Relaxed structures: CsYZnTe3

In CsYZnTe3, one Te atom in 18 (6-fold site) was replaced by As, Br or Bi. All runs used one cell of 36 atoms, in which the atoms and the lattice relaxed.

CsYZnTe3 (Cmcm), relaxed in HSE06:
{"group": "Cmcm", "cell": {"a": 4.422, "b": 17.22, "c": 11.711}, "sites": [["Cs", "4c", 0, 0.2531, 0.75], ["Te", "4c", 0, 0.0596, 0.25], ["Te", "8f", 0, 0.3819, 0.0591], ["Y", "4a", 0, 0, 0], ["Zn", "4c", 0, 0.4642, 0.25]]}

As substituting for Te (6-fold site) in CsYZnTe3 (Cmcm), 1 in 18, relaxed in r2SCAN:
36
Lattice="-6.5314 -8.6021 0.0204 6.5314 -8.6021 0.0204 0 -0.0276 11.7127" pbc="T T T"
Y 2.177 -8.613 0.024
Te -4.354 -6.52 0.72
Te 0.017 -6.536 0.727
Te 4.338 -6.536 0.727
Cs -2.158 -4.216 2.932
Te 0.009 -0.992 2.93
Cs -0.019 -12.818 2.953
Te -2.186 -9.594 2.951
Te 2.177 -9.617 2.955
Zn -4.354 -7.925 2.957
Zn -0.007 -7.948 2.953
Zn 4.361 -7.948 2.953
Cs 2.177 -4.192 3.077
Te -0.033 -6.597 5.213
Te 4.387 -6.597 5.213
Te -4.354 -6.506 5.181
Y -6.41 -8.7 5.932
Y -2.299 -8.7 5.932
Y 2.177 -8.634 5.875
Te -0.017 -10.709 6.574
Te 4.371 -10.709 6.574
As -4.354 -10.555 6.567
Cs -2.253 -12.956 8.716
Zn -4.354 -9.354 8.666
Cs 0.076 -4.354 8.696
Te -0.027 -16.208 8.834
Cs 2.177 -13.034 8.837
Zn -0.015 -9.29 8.806
Zn 4.369 -9.29 8.806
Te -2.151 -7.606 8.813
Te 2.177 -7.648 8.8
Te -4.354 -10.657 11
Te -0.01 -10.698 11.039
Te 4.364 -10.698 11.039
Y 0.006 -17.22 11.745
Y -2.183 -8.618 11.725

As substituting for Te (6-fold site) in CsYZnTe3 (Cmcm), 1 in 18, relaxed in PBEsol:
36
Lattice="-6.425 -8.4526 0.0473 6.425 -8.4526 0.0473 0 -0.0644 11.4756" pbc="T T T"
Y 2.142 -8.461 0.05
Te -4.283 -6.38 0.731
Te 0.018 -6.393 0.736
Te 4.266 -6.393 0.736
Te -2.152 -9.501 2.908
Te 2.142 -9.515 2.916
Zn -0.008 -7.853 2.92
Zn 4.292 -7.853 2.92
Zn -4.283 -7.832 2.928
Cs -2.126 -4.188 2.92
Te 0.01 -1.049 2.861
Cs -0.015 -12.64 2.967
Cs 2.142 -4.168 3.082
Te -4.283 -6.397 5.126
Te -0.05 -6.479 5.154
Te 4.333 -6.479 5.154
Y -6.309 -8.584 5.84
Y -2.258 -8.584 5.84
Y 2.142 -8.492 5.781
As -4.283 -10.434 6.441
Te 0 -10.568 6.451
Te 4.283 -10.568 6.451
Cs -2.215 -12.715 8.548
Zn -4.283 -9.17 8.509
Cs 0.073 -4.263 8.5
Te -0.024 -15.893 8.709
Cs 2.142 -12.804 8.681
Zn -0.011 -9.122 8.653
Zn 4.294 -9.122 8.653
Te 2.142 -7.475 8.655
Te -2.117 -7.44 8.662
Te -0.011 -10.572 10.847
Te 4.294 -10.572 10.847
Te -4.283 -10.525 10.799
Y -2.146 -8.5 11.514
Y 0.004 -16.953 11.561

As substituting for Te (6-fold site) in CsYZnTe3 (Cmcm), 1 in 18, relaxed in HSE06:
36
Lattice="-6.5458 -8.6585 0.0288 6.5458 -8.6585 0.0288 0 -0.0393 11.6873" pbc="T T T"
Y 2.182 -8.669 0.036
Te -4.364 -6.596 0.729
Te 0.013 -6.613 0.738
Te 4.351 -6.613 0.738
Cs -2.165 -4.278 2.933
Te 0.013 -1.04 2.922
Cs -0.017 -12.937 2.962
Te -2.195 -9.699 2.951
Te 2.182 -9.715 2.96
Zn -4.364 -8.024 2.959
Zn -0.01 -8.05 2.958
Zn 4.374 -8.05 2.958
Cs 2.182 -4.257 3.086
Te -0.034 -6.674 5.215
Te 4.398 -6.674 5.215
Te -4.364 -6.586 5.181
Y -6.432 -8.749 5.922
Y -2.295 -8.749 5.922
Y 2.182 -8.695 5.875
As -4.364 -10.608 6.549
Te -0.019 -10.752 6.565
Te 4.383 -10.752 6.565
Cs -2.25 -13.016 8.698
Zn -4.364 -9.378 8.656
Cs 0.068 -4.358 8.669
Te -0.022 -16.29 8.832
Cs 2.182 -13.095 8.83
Zn -0.015 -9.315 8.796
Zn 4.379 -9.315 8.796
Te 2.182 -7.671 8.792
Te -2.16 -7.632 8.803
Te -4.364 -10.712 10.979
Te -0.009 -10.748 11.024
Te 4.373 -10.748 11.024
Y 0.006 -17.346 11.736
Y -2.188 -8.687 11.707

Bi substituting for Te (6-fold site) in CsYZnTe3 (Cmcm), 1 in 18, relaxed in r2SCAN:
36
Lattice="-6.549 -8.6242 -0.0125 6.549 -8.6242 -0.0125 0 0.0168 11.7489" pbc="T T T"
Te 0.01 -6.556 0.688
Te 4.356 -6.556 0.688
Te -4.366 -6.525 0.685
Cs -0.029 -12.825 2.894
Te -2.187 -9.58 2.931
Te 2.183 -9.626 2.93
Zn 0.002 -7.959 2.924
Zn 4.364 -7.959 2.924
Zn -4.366 -7.924 2.923
Cs -2.154 -4.2 2.907
Cs 2.183 -4.194 2.864
Te 0.004 -0.956 2.944
Te -4.366 -6.48 5.145
Te 0.024 -6.565 5.168
Te 4.342 -6.565 5.168
Y -6.507 -8.563 5.865
Y -2.225 -8.563 5.865
Y 2.183 -8.642 5.857
Bi -4.366 -10.866 6.449
Te -0.072 -10.697 6.574
Te 4.438 -10.697 6.574
Zn -4.366 -9.382 8.692
Te 0.008 -16.237 8.788
Cs 2.183 -13.001 8.812
Zn -0.03 -9.272 8.804
Zn 4.396 -9.272 8.804
Te 2.183 -7.651 8.782
Te -2.191 -7.613 8.801
Cs -2.193 -13.047 8.92
Cs 0.01 -4.423 8.933
Te -0.007 -10.661 11.052
Te 4.373 -10.661 11.052
Te -4.366 -10.641 11.058
Y -6.535 -8.588 11.729
Y -2.197 -8.588 11.729
Y 2.183 -8.609 11.734

Bi substituting for Te (6-fold site) in CsYZnTe3 (Cmcm), 1 in 18, relaxed in PBEsol:
36
Lattice="-6.4247 -8.4755 -0.022 6.4247 -8.4755 -0.022 0 0.0299 11.5284" pbc="T T T"
Te 0.009 -6.407 0.65
Te 4.274 -6.407 0.65
Te -4.283 -6.382 0.655
Cs -0.029 -12.63 2.82
Cs -2.113 -4.155 2.842
Cs 2.142 -4.145 2.792
Te -2.143 -9.464 2.872
Te 2.142 -9.507 2.863
Zn -4.283 -7.807 2.867
Zn 0.004 -7.834 2.858
Zn 4.279 -7.834 2.858
Te 0.001 -0.988 2.894
Te 0.026 -6.415 5.074
Te 4.258 -6.415 5.074
Te -4.283 -6.33 5.053
Y 2.142 -8.492 5.736
Y -6.383 -8.414 5.752
Y -2.183 -8.414 5.752
Bi -4.283 -10.705 6.287
Te -0.07 -10.541 6.431
Te 4.353 -10.541 6.431
Zn -4.283 -9.175 8.501
Te 0.011 -15.894 8.605
Cs 2.142 -12.738 8.645
Zn -0.029 -9.085 8.63
Zn 4.312 -9.085 8.63
Te 2.142 -7.459 8.603
Te -2.152 -7.418 8.627
Cs -2.152 -12.783 8.745
Cs 0.01 -4.307 8.767
Te -4.283 -10.474 10.837
Te -0.006 -10.496 10.85
Te 4.289 -10.496 10.85
Y -6.41 -8.428 11.503
Y -2.156 -8.428 11.503
Y 2.142 -8.443 11.503

Bi substituting for Te (6-fold site) in CsYZnTe3 (Cmcm), 1 in 18, relaxed in HSE06:
36
Lattice="-6.5611 -8.665 -0.0058 6.5611 -8.665 -0.0058 0 0.0079 11.7328" pbc="T T T"
Te -4.374 -6.581 0.687
Te 0.01 -6.614 0.69
Te 4.364 -6.614 0.69
Cs -0.029 -12.912 2.902
Te -2.193 -9.65 2.937
Te 2.187 -9.698 2.933
Zn -4.374 -7.993 2.926
Zn 0.004 -8.028 2.93
Zn 4.37 -8.028 2.93
Cs -2.158 -4.247 2.908
Cs 2.187 -4.239 2.86
Te 0.006 -0.986 2.943
Te -4.374 -6.529 5.146
Te 0.029 -6.617 5.172
Te 4.345 -6.617 5.172
Y 0.038 -17.255 5.852
Y 2.187 -8.693 5.859
Y -2.225 -8.59 5.858
Bi -4.374 -10.915 6.442
Te -0.09 -10.719 6.561
Te 4.464 -10.719 6.561
Zn -4.374 -9.413 8.691
Te 0.018 -16.299 8.792
Cs 2.187 -13.035 8.791
Zn -0.037 -9.292 8.798
Zn 4.411 -9.292 8.798
Te 2.187 -7.676 8.778
Te -2.205 -7.634 8.798
Cs -2.195 -13.103 8.924
Cs 0.008 -4.438 8.93
Te -0.009 -10.698 11.044
Te 4.383 -10.698 11.044
Te -4.374 -10.684 11.058
Y 2.187 -8.664 11.725
Y -6.546 -8.639 11.722
Y -2.202 -8.639 11.722
